Relaxed structures: Ga2PAs

In Ga2PAs, every Ga atom was replaced by Al, In or Sb. Each began in the structure of Ga2PAs, and the atoms and the lattice relaxed within its symmetry.

Sb2PAs (R3m), unstable to distortion according to a learned potential, relaxed in PBE (VASP):
{"group": "R3m", "cell": {"a": 4.893, "c": 16.617}, "sites": [["As", "3a", 0, 0, 0.1438], ["P", "3a", 0, 0, 0.6405], ["Sb", "3a", 0, 0, 0.4849], ["Sb", "3a", 0, 0, 0.9808]]}
